Orthorhombic Li2ZnNiF7 from first principles

The starting structure is that of Na2MgAlF7 (Ima2), with Al replaced by Ni, Mg replaced by Zn, and Na replaced by Li.

Method
VASP relaxed the atoms and the lattice in PBE+U, with PBE PAW potentials (Li_sv, F, Ni_pv, Zn), a 520 eV cutoff, Gaussian smearing of 0.05 eV, U = 6.2 eV on Ni d and 4×4×4 k-points along the computed cell's own vectors. r2SCAN was run once at that geometry, with no U, from the same starting spins. The spins are collinear and spin–orbit coupling is left out, so no moment has an orbital part. An atom's moment is the part within a sphere round it, so the atoms' moments needn't add up to the cell's. In a test, such moments on V to Ni lay typically 0.2 to 0.4 μB from measured ordered moments. In a test, a search of spin orders like the one below ended with antiparallel spins for three in four known antiferromagnets, and with parallel ones for seven in eight ferromagnets.

Computing times, on virtual CPUs of a shared Intel Xeon server
Method | k-points | Work | Runs | Total CPU time
PBE+U (VASP) | 4×4×4 | 1 cell of 22 atoms, relaxed | 12 | 28 h
r2SCAN (VASP) | 4×4×4 | 1 cell of 22 atoms, fixed geometry | 1 | 3.2 h
A total includes any relaxation, mostly from another method's geometry, and further runs for band edges, spin states, other properties or references, whose cells and meshes can differ.

The atoms moved far, or the cell changed much in shape, as it relaxed. So its bonds may not be those of the starting structure. The PBE+U formation energy is against the pure elements, each relaxed by the same method but with no U on Ni. It includes the fitted corrections of Wang et al. (2021) that the Materials Project uses: −0.462 eV for each F and −2.541 eV for each Ni. In a test on known compounds, such values lay typically 0.05 eV per atom from measured enthalpies, and over 0.18 in one case of ten. It doesn't show whether the crystal is stable against other compounds.

Structure
The crystal is orthorhombic (Ima2). Its 22-atom cell in extended XYZ format, in Å:
22
Lattice="-5.2731 3.4034 3.7662 5.2731 -3.4034 3.7662 5.2731 3.4034 -3.7662" pbc="T T T"
Li 2.637 1.125 -1.085
Li 2.637 2.278 2.681
Li 0 0 7.396
Li 0 3.403 3.63
F 3.995 -0.374 4.207
F 1.278 3.777 0.441
F 3.995 3.777 0.441
F 1.278 -0.374 4.207
F 4.077 -0.356 1.456
F 6.469 0.356 1.456
F 4.077 3.759 -2.31
F 1.196 -0.356 1.456
F 2.637 4.173 2.885
F -2.637 2.633 2.885
F 0.769 1.841 2.917
F 4.504 1.562 -0.85
F 6.042 -1.841 2.917
F 4.504 1.841 2.917
Ni 0 0 2.922
Ni 5.273 0 2.922
Zn -2.637 1.709 4.807
Zn 7.91 1.695 1.041

Spin moments in μB, in the same order of atoms:
PBE+U: 0.00 0.00 0.00 0.00 −0.13 −0.13 0.13 0.13 −0.09 −0.09 0.09 0.09 0.00 0.00 0.06 0.06 −0.06 −0.06 2.31 −2.31 0.00 0.00
r2SCAN: 0.00 0.00 0.00 0.00 −0.16 −0.16 0.15 0.15 −0.10 −0.10 0.10 0.10 0.00 0.00 0.07 0.07 −0.07 −0.07 2.20 −2.20 0.00 0.00

Results
Net spin moment of the 22-atom cell: PBE+U gives 0.00 μB, r2SCAN gives 0.00 μB
Formation energy: PBE+U gives −2.544 eV/atom
Volume: PBE+U gives 12.29 Å³ per atom

In PBE+U the state given has antiparallel spins that cancel, and a gap at the computed k-points. Its spins started with sizes of 3 μB on Ni. The crystal was first relaxed from a start with parallel spins, and one other pattern of signs was then tried at that geometry. That lay 8 meV per atom of Ni below the first state, so it was relaxed in its turn and is the one given. The first had parallel spins, with a net moment of 6.00 μB for this cell. So small a difference leaves the true order open. The relaxation kept the symmetry of the atoms and their starting spins. Any distortions of under 0.02 Å were then averaged out.